Relaxed structures: Pt2CuAl

In Pt2CuAl, one Al atom in 8 was replaced by Ga or Sn. All runs used one cell of 32 atoms, in which the atoms and the lattice relaxed.

Pt2CuAl (I4/mmm), relaxed in HSE06:
{"group": "I4/mmm", "cell": {"a": 4.01, "c": 6.848}, "sites": [["Al", "2b", 0, 0, 0.5], ["Cu", "2a", 0, 0, 0], ["Pt", "4d", 0, 0.5, 0.25]]}

Pt2CuAl (I4/mmm), relaxed in HSEsol:
{"group": "I4/mmm", "cell": {"a": 3.976, "c": 6.808}, "sites": [["Al", "2b", 0, 0, 0.5], ["Cu", "2a", 0, 0, 0], ["Pt", "4d", 0, 0.5, 0.25]]}

Ga substituting for Al in Pt2CuAl (I4/mmm), 1 in 8, relaxed in r2SCAN:
{"group": "I4/mmm", "cell": {"a": 8.008, "c": 13.749}, "sites": [["Al", "2a", 0, 0, 0], ["Al", "4c", 0, 0.5, 0], ["Al", "8f", 0.25, 0.25, 0.25], ["Cu", "4d", 0, 0.5, 0.25], ["Cu", "4e", 0, 0, 0.2497], ["Cu", "8h", 0.2491, 0.2491, 0], ["Ga", "2b", 0, 0, 0.5], ["Pt", "16n", 0, 0.2499, 0.1251], ["Pt", "16n", 0, 0.2505, 0.3745]]}

Ga substituting for Al in Pt2CuAl (I4/mmm), 1 in 8, relaxed in PBEsol:
{"group": "I4/mmm", "cell": {"a": 7.958, "c": 13.777}, "sites": [["Al", "2a", 0, 0, 0], ["Al", "4c", 0, 0.5, 0], ["Al", "8f", 0.25, 0.25, 0.25], ["Cu", "4d", 0, 0.5, 0.25], ["Cu", "4e", 0, 0, 0.2498], ["Cu", "8h", 0.249, 0.249, 0], ["Ga", "2b", 0, 0, 0.5], ["Pt", "16n", 0, 0.2499, 0.1251], ["Pt", "16n", 0, 0.2504, 0.3747]]}

Ga substituting for Al in Pt2CuAl (I4/mmm), 1 in 8, relaxed in HSE06:
{"group": "I4/mmm", "cell": {"a": 8.025, "c": 13.707}, "sites": [["Al", "2a", 0, 0, 0], ["Al", "4c", 0, 0.5, 0], ["Al", "8f", 0.25, 0.25, 0.25], ["Cu", "4d", 0, 0.5, 0.25], ["Cu", "4e", 0, 0, 0.2497], ["Cu", "8h", 0.2494, 0.2494, 0], ["Ga", "2b", 0, 0, 0.5], ["Pt", "16n", 0, 0.2499, 0.125], ["Pt", "16n", 0, 0.2506, 0.3744]]}

Sn substituting for Al in Pt2CuAl (I4/mmm), 1 in 8, relaxed in r2SCAN:
{"group": "I4/mmm", "cell": {"a": 8.03, "c": 13.875}, "sites": [["Al", "2a", 0, 0, 0], ["Al", "4c", 0, 0.5, 0], ["Al", "8f", 0.25, 0.25, 0.25], ["Cu", "4d", 0, 0.5, 0.25], ["Cu", "4e", 0, 0, 0.2491], ["Cu", "8h", 0.2475, 0.2475, 0], ["Pt", "16n", 0, 0.2495, 0.1253], ["Pt", "16n", 0, 0.2542, 0.3712], ["Sn", "2b", 0, 0, 0.5]]}

Sn substituting for Al in Pt2CuAl (I4/mmm), 1 in 8, relaxed in PBEsol:
{"group": "I4/mmm", "cell": {"a": 7.962, "c": 13.964}, "sites": [["Al", "2a", 0, 0, 0], ["Al", "4c", 0, 0.5, 0], ["Al", "8f", 0.25, 0.25, 0.25], ["Cu", "4d", 0, 0.5, 0.25], ["Cu", "4e", 0, 0, 0.2492], ["Cu", "8h", 0.2474, 0.2474, 0], ["Pt", "16n", 0, 0.2495, 0.1254], ["Pt", "16n", 0, 0.254, 0.3713], ["Sn", "2b", 0, 0, 0.5]]}

Sn substituting for Al in Pt2CuAl (I4/mmm), 1 in 8, relaxed in HSE06:
{"group": "I4/mmm", "cell": {"a": 8.062, "c": 13.774}, "sites": [["Al", "2a", 0, 0, 0], ["Al", "4c", 0, 0.5, 0], ["Al", "8f", 0.25, 0.25, 0.25], ["Cu", "4d", 0, 0.5, 0.25], ["Cu", "4e", 0, 0, 0.2492], ["Cu", "8h", 0.248, 0.248, 0], ["Pt", "16n", 0, 0.2496, 0.1253], ["Pt", "16n", 0, 0.2541, 0.3715], ["Sn", "2b", 0, 0, 0.5]]}

Sn substituting for Al in Pt2CuAl (I4/mmm), 1 in 8, relaxed in HSEsol:
{"group": "I4/mmm", "cell": {"a": 7.993, "c": 13.686}, "sites": [["Al", "2a", 0, 0, 0], ["Al", "4c", 0, 0.5, 0], ["Al", "8f", 0.25, 0.25, 0.25], ["Cu", "4d", 0, 0.5, 0.25], ["Cu", "4e", 0, 0, 0.2491], ["Cu", "8h", 0.248, 0.248, 0], ["Pt", "16n", 0, 0.2496, 0.1253], ["Pt", "16n", 0, 0.2539, 0.3716], ["Sn", "2b", 0, 0, 0.5]]}
